Relaxed structures: AgRh5Se8

The amount of Te in AgRh5Se8 was varied, by putting it in place of one Se atom (next to 4 Rh) in cells of 56 and 14 atoms. In each cell the atoms and the lattice relaxed.

AgRh5Se8 (F-43m), relaxed in PBEsol (our DFT code):
{"group": "F-43m", "cell": {"a": 10.343}, "sites": [["Ag", "4a", 0, 0, 0], ["Rh", "4c", 0.25, 0.25, 0.25], ["Rh", "16e", 0.1252, 0.1252, 0.6252], ["Se", "16e", 0.1162, 0.1162, 0.3838], ["Se", "16e", 0.1397, 0.1397, 0.8603]]}

AgRh5Se8 (F-43m), relaxed in LDA (GPAW):
{"group": "F-43m", "cell": {"a": 10.276}, "sites": [["Ag", "4a", 0, 0, 0], ["Rh", "4c", 0.25, 0.25, 0.25], ["Rh", "16e", 0.1251, 0.1251, 0.6251], ["Se", "16e", 0.1164, 0.1164, 0.3836], ["Se", "16e", 0.1392, 0.1392, 0.8608]]}

AgRh5Se8 (F-43m), relaxed in HSE06 (our DFT code):
{"group": "F-43m", "cell": {"a": 10.414}, "sites": [["Ag", "4a", 0, 0, 0], ["Rh", "4c", 0.25, 0.25, 0.25], ["Rh", "16e", 0.1263, 0.1263, 0.6263], ["Se", "16e", 0.1155, 0.1155, 0.3845], ["Se", "16e", 0.141, 0.141, 0.859]]}

Te substituting for Se (next to 4 Rh) in AgRh5Se8 (F-43m), 3.12% Te, relaxed in r2SCAN (our DFT code):
{"group": "R3m", "cell": {"a": 14.823, "c": 18.068}, "sites": [["Ag", "3a", 0, 0, 0.9998], ["Ag", "9b", 0.1669, 0.3338, 0.3311], ["Rh", "3a", 0, 0, 0.3749], ["Rh", "3a", 0, 0, 0.7593], ["Rh", "9b", 0.0001, 0.5, 0.7503], ["Rh", "9b", 0.0862, 0.1724, 0.5408], ["Rh", "9b", 0.1651, 0.0826, 0.2089], ["Rh", "9b", 0.1673, 0.3347, 0.7075], ["Rh", "18c", 0.0837, 0.4165, 0.5418], ["Se", "3a", 0, 0, 0.14], ["Se", "9b", 0.0733, 0.1465, 0.2871], ["Se", "9b", 0.0905, 0.1809, 0.7947], ["Se", "9b", 0.1552, 0.0776, 0.4615], ["Se", "9b", 0.1671, 0.3341, 0.9497], ["Se", "9b", 0.1688, 0.3376, 0.4714], ["Se", "9b", 0.1861, 0.093, 0.9528], ["Se", "18c", 0.0209, 0.2616, 0.6198], ["Se", "18c", 0.0898, 0.4115, 0.7949], ["Te", "3a", 0, 0, 0.6193]]}

Te substituting for Se (next to 4 Rh) in AgRh5Se8 (F-43m), 3.12% Te, relaxed in PBEsol (our DFT code):
{"group": "R3m", "cell": {"a": 14.676, "c": 17.904}, "sites": [["Ag", "3a", 0, 0, 0.9995], ["Ag", "9b", 0.1668, 0.3337, 0.3311], ["Rh", "3a", 0, 0, 0.3754], ["Rh", "3a", 0, 0, 0.7594], ["Rh", "9b", 0.0002, 0.5001, 0.7502], ["Rh", "9b", 0.0859, 0.1718, 0.5399], ["Rh", "9b", 0.1661, 0.0831, 0.2085], ["Rh", "9b", 0.1671, 0.3342, 0.7083], ["Rh", "18c", 0.0001, 0.2502, 0.8751], ["Se", "3a", 0, 0, 0.1396], ["Se", "9b", 0.0734, 0.1467, 0.287], ["Se", "9b", 0.0903, 0.1806, 0.7954], ["Se", "9b", 0.1553, 0.0777, 0.4614], ["Se", "9b", 0.167, 0.3341, 0.9497], ["Se", "9b", 0.1689, 0.3378, 0.4711], ["Se", "9b", 0.1862, 0.0931, 0.9531], ["Se", "18c", 0.0205, 0.261, 0.62], ["Se", "18c", 0.0895, 0.4114, 0.7949], ["Te", "3a", 0, 0, 0.6193]]}

Te substituting for Se (next to 4 Rh) in AgRh5Se8 (F-43m), 3.12% Te, relaxed in HSE06 (our DFT code):
{"group": "R3m", "cell": {"a": 14.817, "c": 17.945}, "sites": [["Ag", "3a", 0, 0, 0.9994], ["Ag", "9b", 0.167, 0.334, 0.3307], ["Rh", "3a", 0, 0, 0.3752], ["Rh", "3a", 0, 0, 0.7601], ["Rh", "9b", 0.0865, 0.173, 0.5409], ["Rh", "9b", 0.1644, 0.0822, 0.2094], ["Rh", "9b", 0.1668, 0.3337, 0.0842], ["Rh", "9b", 0.1687, 0.3374, 0.7069], ["Rh", "18c", 0.0827, 0.4153, 0.542], ["Se", "3a", 0, 0, 0.1406], ["Se", "9b", 0.073, 0.146, 0.2875], ["Se", "9b", 0.092, 0.184, 0.7939], ["Se", "9b", 0.1528, 0.0764, 0.459], ["Se", "9b", 0.169, 0.338, 0.473], ["Se", "9b", 0.1692, 0.3384, 0.9491], ["Se", "9b", 0.187, 0.0935, 0.9506], ["Se", "18c", 0.0232, 0.2622, 0.6199], ["Se", "18c", 0.0939, 0.4157, 0.7964], ["Te", "3a", 0, 0, 0.6196]]}

Te substituting for Se (next to 4 Rh) in AgRh5Se8 (F-43m), 12.5% Te, relaxed in r2SCAN (our DFT code):
14
Lattice="0 5.2972 5.2972 5.2364 0.0608 5.2364 5.2972 5.2972 0" pbc="T T T"
Se 1.492 1.504 1.492
Se 3.793 3.805 1.492
Se 3.833 1.464 3.833
Se 1.492 3.805 3.793
Rh 3.934 3.939 3.934
Rh 6.655 6.66 3.934
Se 6.471 4.123 4.04
Te 4.019 6.576 4.019
Ag 5.367 10.524 5.367
Se 4.04 4.123 6.471
Se 6.471 6.555 6.471
Rh 6.572 4.023 6.572
Rh 3.934 6.66 6.655
Rh 7.792 8.099 7.792

Te substituting for Se (next to 4 Rh) in AgRh5Se8 (F-43m), 12.5% Te, relaxed in PBEsol (our DFT code):
14
Lattice="0 5.2408 5.2408 5.19 0.0508 5.19 5.2408 5.2408 0" pbc="T T T"
Se 1.474 1.489 1.474
Se 3.751 3.767 1.474
Se 3.807 1.434 3.807
Se 1.474 3.767 3.751
Rh 3.904 3.888 3.904
Rh 6.594 6.577 3.904
Se 6.404 4.078 3.993
Te 3.978 6.503 3.978
Ag 5.315 10.407 5.315
Se 3.993 4.078 6.404
Se 6.404 6.489 6.404
Rh 6.498 3.983 6.498
Rh 3.904 6.577 6.594
Rh 7.716 8.006 7.716

Te substituting for Se (next to 4 Rh) in AgRh5Se8 (F-43m), 12.5% Te, relaxed in LDA (GPAW):
14
Lattice="0 5.2051 5.2051 5.1525 0.0526 5.1525 5.2051 5.2051 0" pbc="T T T"
Se 1.458 1.473 1.458
Se 3.732 3.748 1.458
Se 1.458 3.748 3.732
Se 3.782 1.423 3.782
Rh 3.878 3.868 3.878
Rh 6.542 6.532 3.878
Se 6.362 4.048 3.963
Te 3.952 6.458 3.952
Ag 5.275 10.34 5.275
Se 3.963 4.048 6.362
Se 6.362 6.447 6.362
Rh 6.451 3.959 6.451
Rh 3.878 6.532 6.542
Rh 7.668 7.947 7.668

Te substituting for Se (next to 4 Rh) in AgRh5Se8 (F-43m), 12.5% Te, relaxed in HSE06 (our DFT code):
14
Lattice="0 5.2917 5.2917 5.2109 0.0808 5.2109 5.2917 5.2917 0" pbc="T T T"
Se 1.5 1.511 1.5
Se 3.781 3.792 1.5
Se 3.798 1.494 3.798
Se 1.5 3.792 3.781
Rh 3.921 3.946 3.921
Rh 6.638 6.663 3.921
Se 6.449 4.135 4.047
Te 4.008 6.576 4.008
Ag 5.357 10.518 5.357
Se 4.047 4.135 6.449
Se 6.449 6.537 6.449
Rh 6.555 4.028 6.555
Rh 3.921 6.663 6.638
Rh 7.761 8.114 7.761
